Relaxed structures: Nb3Mo13

In Nb3Mo13, a fraction x of the Nb atoms was replaced by Ta. Every composition used one cell of 16 atoms with 3 of these sites, and the atoms and the lattice relaxed.

Nb3Mo13 (Pm-3m), relaxed in PBEsol:
{"group": "Pm-3m", "cell": {"a": 6.306}, "sites": [["Mo", "1a", 0, 0, 0], ["Mo", "1b", 0.5, 0.5, 0.5], ["Mo", "3d", 0, 0, 0.5], ["Mo", "8g", 0.2488, 0.2488, 0.2488], ["Nb", "3c", 0, 0.5, 0.5]]}

Nb3Mo13 (Pm-3m), relaxed in r2SCAN+D3(BJ)-ATM:
{"group": "Pm-3m", "cell": {"a": 6.334}, "sites": [["Mo", "1a", 0, 0, 0], ["Mo", "1b", 0.5, 0.5, 0.5], ["Mo", "3d", 0, 0, 0.5], ["Mo", "8g", 0.2487, 0.2487, 0.2487], ["Nb", "3c", 0, 0.5, 0.5]]}

Nb3Mo13 (Pm-3m), relaxed in HSE06:
{"group": "Pm-3m", "cell": {"a": 6.316}, "sites": [["Mo", "1a", 0, 0, 0], ["Mo", "1b", 0.5, 0.5, 0.5], ["Mo", "3d", 0, 0, 0.5], ["Mo", "8g", 0.2486, 0.2486, 0.2486], ["Nb", "3c", 0, 0.5, 0.5]]}

Nb3Mo13 (Pm-3m), relaxed in HISS:
{"group": "Pm-3m", "cell": {"a": 6.307}, "sites": [["Mo", "1a", 0, 0, 0], ["Mo", "1b", 0.5, 0.5, 0.5], ["Mo", "3d", 0, 0, 0.5], ["Mo", "8g", 0.2484, 0.2484, 0.2484], ["Nb", "3c", 0, 0.5, 0.5]]}

TaNb2Mo13 (P4/mmm), relaxed in PBEsol:
{"group": "P4/mmm", "cell": {"a": 6.306, "c": 6.305}, "sites": [["Mo", "1a", 0, 0, 0], ["Mo", "1b", 0, 0, 0.5], ["Mo", "1d", 0.5, 0.5, 0.5], ["Mo", "2f", 0, 0.5, 0], ["Mo", "8r", 0.2486, 0.2486, 0.2491], ["Nb", "2e", 0, 0.5, 0.5], ["Ta", "1c", 0.5, 0.5, 0]]}

TaNb2Mo13 (P4/mmm), relaxed in r2SCAN+D3(BJ)-ATM:
{"group": "P4/mmm", "cell": {"a": 6.334, "c": 6.333}, "sites": [["Mo", "1a", 0, 0, 0], ["Mo", "1b", 0, 0, 0.5], ["Mo", "1d", 0.5, 0.5, 0.5], ["Mo", "2f", 0, 0.5, 0], ["Mo", "8r", 0.2485, 0.2485, 0.2489], ["Nb", "2e", 0, 0.5, 0.5], ["Ta", "1c", 0.5, 0.5, 0]]}

TaNb2Mo13 (P4/mmm), relaxed in HSE06:
{"group": "P4/mmm", "cell": {"a": 6.318, "c": 6.317}, "sites": [["Mo", "1a", 0, 0, 0], ["Mo", "1b", 0, 0, 0.5], ["Mo", "1d", 0.5, 0.5, 0.5], ["Mo", "2f", 0, 0.5, 0], ["Mo", "8r", 0.2482, 0.2482, 0.2489], ["Nb", "2e", 0, 0.5, 0.5], ["Ta", "1c", 0.5, 0.5, 0]]}

TaNb2Mo13 (P4/mmm), relaxed in HISS:
{"group": "P4/mmm", "cell": {"a": 6.31, "c": 6.306}, "sites": [["Mo", "1a", 0, 0, 0], ["Mo", "1b", 0, 0, 0.5], ["Mo", "1d", 0.5, 0.5, 0.5], ["Mo", "2f", 0, 0.5, 0], ["Mo", "8r", 0.2481, 0.2481, 0.2488], ["Nb", "2e", 0, 0.5, 0.5], ["Ta", "1c", 0.5, 0.5, 0]]}

Ta2NbMo13 (P4/mmm), relaxed in r2SCAN:
{"group": "P4/mmm", "cell": {"a": 6.347, "c": 6.349}, "sites": [["Mo", "1a", 0, 0, 0], ["Mo", "1b", 0, 0, 0.5], ["Mo", "1d", 0.5, 0.5, 0.5], ["Mo", "2f", 0, 0.5, 0], ["Mo", "8r", 0.2487, 0.2487, 0.2483], ["Nb", "1c", 0.5, 0.5, 0], ["Ta", "2e", 0, 0.5, 0.5]]}

Ta2NbMo13 (P4/mmm), relaxed in PBEsol:
{"group": "P4/mmm", "cell": {"a": 6.306, "c": 6.307}, "sites": [["Mo", "1a", 0, 0, 0], ["Mo", "1b", 0, 0, 0.5], ["Mo", "1d", 0.5, 0.5, 0.5], ["Mo", "2f", 0, 0.5, 0], ["Mo", "8r", 0.2488, 0.2488, 0.2483], ["Nb", "1c", 0.5, 0.5, 0], ["Ta", "2e", 0, 0.5, 0.5]]}

Ta2NbMo13 (P4/mmm), relaxed in r2SCAN+D3(BJ)-ATM:
{"group": "P4/mmm", "cell": {"a": 6.333, "c": 6.334}, "sites": [["Mo", "1a", 0, 0, 0], ["Mo", "1b", 0, 0, 0.5], ["Mo", "1d", 0.5, 0.5, 0.5], ["Mo", "2f", 0, 0.5, 0], ["Mo", "8r", 0.2487, 0.2487, 0.2483], ["Nb", "1c", 0.5, 0.5, 0], ["Ta", "2e", 0, 0.5, 0.5]]}

Ta2NbMo13 (P4/mmm), relaxed in HISS:
{"group": "P4/mmm", "cell": {"a": 6.309, "c": 6.314}, "sites": [["Mo", "1a", 0, 0, 0], ["Mo", "1b", 0, 0, 0.5], ["Mo", "1d", 0.5, 0.5, 0.5], ["Mo", "2f", 0, 0.5, 0], ["Mo", "8r", 0.2484, 0.2484, 0.2477], ["Nb", "1c", 0.5, 0.5, 0], ["Ta", "2e", 0, 0.5, 0.5]]}

Ta3Mo13 (Pm-3m), relaxed in PBEsol:
{"group": "Pm-3m", "cell": {"a": 6.306}, "sites": [["Mo", "1a", 0, 0, 0], ["Mo", "1b", 0.5, 0.5, 0.5], ["Mo", "3d", 0, 0, 0.5], ["Mo", "8g", 0.2486, 0.2486, 0.2486], ["Ta", "3c", 0, 0.5, 0.5]]}

Ta3Mo13 (Pm-3m), relaxed in r2SCAN+D3(BJ)-ATM:
{"group": "Pm-3m", "cell": {"a": 6.333}, "sites": [["Mo", "1a", 0, 0, 0], ["Mo", "1b", 0.5, 0.5, 0.5], ["Mo", "3d", 0, 0, 0.5], ["Mo", "8g", 0.2485, 0.2485, 0.2485], ["Ta", "3c", 0, 0.5, 0.5]]}

Ta3Mo13 (Pm-3m), relaxed in HSE06:
{"group": "Pm-3m", "cell": {"a": 6.322}, "sites": [["Mo", "1a", 0, 0, 0], ["Mo", "1b", 0.5, 0.5, 0.5], ["Mo", "3d", 0, 0, 0.5], ["Mo", "8g", 0.2482, 0.2482, 0.2482], ["Ta", "3c", 0, 0.5, 0.5]]}

Ta3Mo13 (Pm-3m), relaxed in HISS:
{"group": "Pm-3m", "cell": {"a": 6.312}, "sites": [["Mo", "1a", 0, 0, 0], ["Mo", "1b", 0.5, 0.5, 0.5], ["Mo", "3d", 0, 0, 0.5], ["Mo", "8g", 0.2481, 0.2481, 0.2481], ["Ta", "3c", 0, 0.5, 0.5]]}
